Relaxed structures: VWN2

In VWN2, every V atom was replaced by Zr or Mo. Each began in the structure of VWN2, and the atoms and the lattice relaxed within its symmetry.

ZrWN2 (Pmm2), relaxed in LDA (Quantum ESPRESSO):
{"group": "Pmm2", "cell": {"a": 2.857, "b": 2.929, "c": 5.125}, "sites": [["N", "1a", 0, 0, 0.6538], ["N", "1b", 0, 0.5, 0.1852], ["W", "1d", 0.5, 0.5, 0.4947], ["Zr", "1c", 0.5, 0, 0.9996]]}

MoWN2 (Pmm2), relaxed in LDA (Quantum ESPRESSO):
{"group": "Pmm2", "cell": {"a": 2.828, "b": 2.834, "c": 4.907}, "sites": [["Mo", "1b", 0, 0.5, 0.9954], ["N", "1a", 0, 0, 0.3367], ["N", "1c", 0.5, 0, 0.8299], ["W", "1d", 0.5, 0.5, 0.5047]]}

ZrWN2 (Pmm2), held on the lattice of VWN2, relaxed in LDA (Quantum ESPRESSO):
{"group": "Pmm2", "cell": {"a": 2.727, "b": 2.782, "c": 4.789}, "sites": [["N", "1a", 0, 0, 0.6549], ["N", "1b", 0, 0.5, 0.1814], ["W", "1d", 0.5, 0.5, 0.4972], ["Zr", "1c", 0.5, 0, 0.9998]]}
